Relaxed structures: InGaNAs

A uniaxial stress strained InGaNAs along [0001]. Positive strain is tensile. Indices refer to the conventional cell of the ordered crystal (P3m1). The atoms and the rest of the lattice relaxed, so that the only stress is the imposed one.

InGaNAs (P3m1), -1.2% uniaxial strain along [0001], relaxed in PBEsol (VASP):
{"group": "P3m1", "cell": {"a": 3.762, "c": 6.113}, "sites": [["As", "1b", "1/3", "2/3", 0.6141], ["Ga", "1a", 0, 0, 0.4552], ["In", "1b", "1/3", "2/3", 0.0428], ["N", "1a", 0, 0, 0.1379]]}

InGaNAs (P3m1), +1.2% uniaxial strain along [0001], relaxed in PBEsol (VASP):
{"group": "P3m1", "cell": {"a": 3.741, "c": 6.262}, "sites": [["As", "1b", "1/3", "2/3", 0.6155], ["Ga", "1a", 0, 0, 0.4526], ["In", "1b", "1/3", "2/3", 0.0409], ["N", "1a", 0, 0, 0.141]]}

InGaNAs (P3m1), +2.4% uniaxial strain along [0001], relaxed in PBEsol (VASP):
{"group": "P3m1", "cell": {"a": 3.731, "c": 6.336}, "sites": [["As", "1b", "1/3", "2/3", 0.6159], ["Ga", "1a", 0, 0, 0.4514], ["In", "1b", "1/3", "2/3", 0.0403], ["N", "1a", 0, 0, 0.1424]]}

InGaNAs (P3m1), +2.4% uniaxial strain along [0001], other dimensions held, relaxed in PBEsol (VASP):
{"group": "P3m1", "cell": {"a": 3.751, "c": 6.336}, "sites": [["As", "1b", "1/3", "2/3", 0.6152], ["Ga", "1a", 0, 0, 0.4518], ["In", "1b", "1/3", "2/3", 0.0408], ["N", "1a", 0, 0, 0.1422]]}
